Relaxed structures: CuSbS2

Hydrostatic pressure was applied to CuSbS2. The atoms and the lattice relaxed at each pressure.

CuSbS2 (R3m), unstable to distortion according to a learned potential, relaxed in r2SCAN (VASP):
{"group": "R3m", "cell": {"a": 3.743, "c": 21.65}, "sites": [["Cu", "3a", 0, 0, 0.4969], ["S", "3a", 0, 0, 0.1388], ["S", "3a", 0, 0, 0.6019], ["Sb", "3a", 0, 0, 0.0124]]}

CuSbS2 (R3m), unstable to distortion according to a learned potential, relaxed in PBEsol (VASP):
{"group": "R3m", "cell": {"a": 3.694, "c": 21.583}, "sites": [["Cu", "3a", 0, 0, 0.5028], ["S", "3a", 0, 0, 0.3987], ["S", "3a", 0, 0, 0.8613], ["Sb", "3a", 0, 0, 0.9872]]}

CuSbS2 (R3m), at 2 GPa, relaxed in r2SCAN (VASP):
{"group": "R3m", "cell": {"a": 3.655, "c": 21.882}, "sites": [["Cu", "3a", 0, 0, 0.4986], ["S", "3a", 0, 0, 0.1377], ["S", "3a", 0, 0, 0.6013], ["Sb", "3a", 0, 0, 0.0123]]}

CuSbS2 (R3m), at 2 GPa, relaxed in PBEsol (VASP):
{"group": "R3m", "cell": {"a": 3.606, "c": 21.849}, "sites": [["Cu", "3a", 0, 0, 0.5007], ["S", "3a", 0, 0, 0.3991], ["S", "3a", 0, 0, 0.8629], ["Sb", "3a", 0, 0, 0.9873]]}

CuSbS2 (R3m), at 4 GPa, relaxed in r2SCAN (VASP):
{"group": "R3m", "cell": {"a": 3.579, "c": 22.093}, "sites": [["Cu", "3a", 0, 0, 0.4996], ["S", "3a", 0, 0, 0.399], ["S", "3a", 0, 0, 0.8635], ["Sb", "3a", 0, 0, 0.9878]]}

CuSbS2 (R3m), at 4 GPa, relaxed in PBEsol (VASP):
{"group": "R3m", "cell": {"a": 3.532, "c": 22.071}, "sites": [["Cu", "3a", 0, 0, 0.5011], ["S", "3a", 0, 0, 0.1356], ["S", "3a", 0, 0, 0.6007], ["Sb", "3a", 0, 0, 0.0127]]}

CuSbS2 (R3m), at 8 GPa, relaxed in r2SCAN (VASP):
{"group": "R3m", "cell": {"a": 3.475, "c": 22.226}, "sites": [["Cu", "3a", 0, 0, 0.4975], ["S", "3a", 0, 0, 0.3993], ["S", "3a", 0, 0, 0.8655], ["Sb", "3a", 0, 0, 0.9876]]}

CuSbS2 (R3m), at 8 GPa, relaxed in PBEsol (VASP):
{"group": "R3m", "cell": {"a": 3.426, "c": 22.244}, "sites": [["Cu", "3a", 0, 0, 0.5034], ["S", "3a", 0, 0, 0.1333], ["S", "3a", 0, 0, 0.6004], ["Sb", "3a", 0, 0, 0.0129]]}

CuSbS2 (R3m), at 8 GPa, relaxed in vdW-DF2 (SIESTA) (doubtful: it relaxed to a cell whose proportions differ from the given one's by over 8%):
{"group": "R3m", "cell": {"a": 3.831, "c": 21.442}, "sites": [["Cu", "3a", 0, 0, 0.4938], ["S", "3a", 0, 0, 0.1399], ["S", "3a", 0, 0, 0.6025], ["Sb", "3a", 0, 0, 0.0138]]}
